Relaxed structures: Pd2AgCu3

The outermost plane of Cu on both faces of a (101) film of Pd2AgCu3 was replaced by Li, Ni or Au. The film has 18 atoms in its cell. They relaxed, at the in-plane lattice that an earlier step gave it.

A (101) film of Pd2AgCu3, about 8 Å thick ({310} on the underlying cubic axes), relaxed in PBEsol:
18
Lattice="9.3575 0 0 0 3.0005 0 0 0 20.6008" pbc="T T F"
Cu 6.253 1.5 6.645
Pd 1.35 0 6.664
Ag 4.189 0 7.301
Cu 8.802 1.5 7.454
Cu 2.316 1.5 8.416
Pd 6.998 0 8.474
Cu 5.113 1.5 9.304
Pd 0.433 0 9.355
Ag 3.224 0 10.3
Cu 7.903 1.5 10.3
Pd 6.016 0 11.246
Cu 1.336 1.5 11.296
Pd 8.808 0 12.127
Cu 4.133 1.5 12.185
Cu 7.004 1.5 13.147
Ag 2.26 0 13.3
Pd 5.099 0 13.937
Cu 0.196 1.5 13.955

A (101) film of Pd2AgCu3, about 8 Å thick ({310} on the underlying cubic axes), relaxed in r2SCAN:
18
Lattice="9.3575 0 0 0 3.0005 0 0 0 20.6008" pbc="T T F"
Pd 1.377 0 6.602
Cu 6.32 1.5 6.58
Ag 4.226 0 7.216
Cu 8.838 1.5 7.429
Pd 7.016 0 8.443
Cu 2.343 1.5 8.372
Cu 5.116 1.5 9.268
Pd 0.457 0 9.355
Ag 3.224 0 10.3
Cu 7.903 1.5 10.3
Pd 5.991 0 11.245
Cu 1.333 1.5 11.333
Pd 8.791 0 12.158
Cu 4.106 1.5 12.229
Cu 6.969 1.5 13.172
Ag 2.222 0 13.385
Pd 5.071 0 13.999
Cu 0.129 1.5 14.02

A (101) film of Pd2AgCu3, about 8 Å thick ({310} on the underlying cubic axes), with Li for the outermost Cu, relaxed in PBEsol:
18
Lattice="9.3575 0 0 0 3.0005 0 0 0 20.3139" pbc="T T F"
Li 6.422 1.5 6.309
Pd 1.4 0 6.498
Ag 4.194 0 7.21
Cu 8.895 1.5 7.367
Pd 7.002 0 8.249
Cu 2.293 1.5 8.281
Cu 5.14 1.5 9.148
Pd 0.433 0 9.251
Ag 3.224 0 10.157
Cu 7.903 1.5 10.157
Pd 6.016 0 11.063
Cu 1.309 1.5 11.166
Cu 4.156 1.5 12.032
Pd 8.805 0 12.065
Cu 6.911 1.5 12.947
Ag 2.255 0 13.103
Pd 5.049 0 13.816
Li 0.027 1.5 14.005

A (101) film of Pd2AgCu3, about 8 Å thick ({310} on the underlying cubic axes), with Li for the outermost Cu, relaxed in r2SCAN:
18
Lattice="9.3575 0 0 0 3.0005 0 0 0 20.3139" pbc="T T F"
Li 6.494 1.5 6.246
Pd 1.431 0 6.429
Ag 4.229 0 7.13
Cu 8.941 1.5 7.348
Pd 7.025 0 8.205
Cu 2.314 1.5 8.237
Cu 5.147 1.5 9.106
Pd 0.456 0 9.26
Ag 3.224 0 10.157
Cu 7.903 1.5 10.157
Pd 5.993 0 11.053
Cu 1.302 1.5 11.208
Pd 8.781 0 12.108
Cu 4.135 1.5 12.077
Cu 6.865 1.5 12.966
Ag 2.22 0 13.184
Pd 5.018 0 13.885
Li 9.313 1.5 14.068

A (101) film of Pd2AgCu3, about 8 Å thick ({310} on the underlying cubic axes), with Ni for the outermost Cu, spin-polarized, relaxed in PBEsol:
18
Lattice="9.3575 0 0 0 3.0005 0 0 0 20.3139" pbc="T T F"
Pd 1.342 0 6.52
Ni 6.255 1.5 6.571
Ag 4.173 0 7.119
Cu 8.799 1.5 7.312
Pd 7.002 0 8.342
Cu 2.318 1.5 8.269
Cu 5.097 1.5 9.128
Pd 0.441 0 9.226
Ag 3.224 0 10.157
Cu 7.903 1.5 10.157
Pd 6.008 0 11.088
Cu 1.352 1.5 11.186
Pd 8.804 0 11.972
Cu 4.131 1.5 12.045
Cu 7.008 1.5 13.001
Ag 2.276 0 13.195
Ni 0.194 1.5 13.743
Pd 5.107 0 13.794

A (101) film of Pd2AgCu3, about 8 Å thick ({310} on the underlying cubic axes), with Ni for the outermost Cu, spin-polarized, relaxed in r2SCAN (doubtful):
18
Lattice="9.3575 0 0 0 3.0005 0 0 0 20.3139" pbc="T T F"
Pd 1.37 0 6.463
Ni 6.332 1.5 6.455
Ag 4.212 0 7.042
Cu 8.835 1.5 7.287
Cu 2.345 1.5 8.229
Pd 7.011 0 8.301
Cu 5.1 1.5 9.114
Pd 0.457 0 9.222
Ag 3.224 0 10.157
Cu 7.903 1.5 10.157
Pd 5.992 0 11.092
Cu 1.349 1.5 11.2
Pd 8.796 0 12.012
Cu 4.104 1.5 12.085
Cu 6.972 1.5 13.026
Ag 2.237 0 13.272
Pd 5.079 0 13.851
Ni 0.117 1.5 13.859

A (101) film of Pd2AgCu3, about 8 Å thick ({310} on the underlying cubic axes), with Au for the outermost Cu, relaxed in PBEsol:
18
Lattice="9.3575 0 0 0 3.0005 0 0 0 20.3139" pbc="T T F"
Au 6.363 1.5 6.184
Pd 1.351 0 6.519
Ag 4.197 0 7.158
Cu 8.804 1.5 7.304
Cu 2.329 1.5 8.266
Pd 6.977 0 8.351
Pd 0.435 0 9.197
Cu 5.102 1.5 9.193
Ag 3.224 0 10.157
Cu 7.903 1.5 10.157
Pd 6.014 0 11.117
Cu 1.347 1.5 11.121
Pd 8.829 0 11.962
Cu 4.12 1.5 12.048
Cu 7.002 1.5 13.01
Ag 2.252 0 13.156
Pd 5.098 0 13.795
Au 0.086 1.5 14.13

A (101) film of Pd2AgCu3, about 8 Å thick ({310} on the underlying cubic axes), with Au for the outermost Cu, relaxed in r2SCAN:
18
Lattice="9.3575 0 0 0 3.0005 0 0 0 20.3139" pbc="T T F"
Au 6.441 1.5 6.094
Pd 1.383 0 6.456
Ag 4.238 0 7.076
Cu 8.844 1.5 7.281
Cu 2.359 1.5 8.221
Pd 6.993 0 8.318
Pd 0.46 0 9.195
Cu 5.106 1.5 9.164
Ag 3.224 0 10.157
Cu 7.903 1.5 10.157
Pd 5.989 0 11.118
Cu 1.343 1.5 11.149
Pd 8.813 0 11.996
Cu 4.09 1.5 12.093
Cu 6.962 1.5 13.033
Ag 2.211 0 13.238
Pd 5.066 0 13.858
Au 0.008 1.5 14.22
